Relaxed structures: WS2

In WS2, one W atom in 8 was replaced by Cr, Fe or Nb. All runs used one cell of 24 atoms, in which the atoms and the lattice relaxed.

Cr substituting for W in WS2 (P63/mmc), 1 in 8, relaxed in rVV10 (doubtful):
{"group": "P-6m2", "cell": {"a": 6.403, "c": 12.427}, "sites": [["Cr", "1b", 0, 0, 0.5], ["S", "2g", 0, 0, 0.1277], ["S", "2h", "1/3", "2/3", 0.3723], ["S", "6n", 0.3235, 0.1618, 0.376], ["S", "6n", 0.5001, 0.0002, 0.1279], ["W", "1c", "1/3", "2/3", 0], ["W", "3j", 0.3333, 0.1666, 0], ["W", "3k", 0.5003, 0.0006, 0.5]]}

Fe substituting for W in WS2 (P63/mmc), 1 in 8, spin-polarized, relaxed in rVV10:
{"group": "P-6m2", "cell": {"a": 6.433, "c": 12.405}, "sites": [["Fe", "1b", 0, 0, 0.5], ["S", "2g", 0, 0, 0.1276], ["S", "2h", "1/3", "2/3", 0.3724], ["S", "6n", 0.3253, 0.1626, 0.3767], ["S", "6n", 0.5001, 0.0002, 0.1277], ["W", "1c", "1/3", "2/3", 0], ["W", "3j", 0.3333, 0.1666, 0], ["W", "3k", 0.001, 0.5005, 0.5]]}

Nb substituting for W in WS2 (P63/mmc), 1 in 8, relaxed in rVV10:
{"group": "P-6m2", "cell": {"a": 6.481, "c": 12.337}, "sites": [["Nb", "1b", 0, 0, 0.5], ["S", "2g", 0, 0, 0.1275], ["S", "2h", "1/3", "2/3", 0.3738], ["S", "6n", 0.3383, 0.1691, 0.3719], ["S", "6n", 0.5, 0, 0.1276], ["W", "1c", "1/3", "2/3", 0], ["W", "3j", 0.3334, 0.1667, 0], ["W", "3k", 0.5009, 0.0018, 0.5]]}
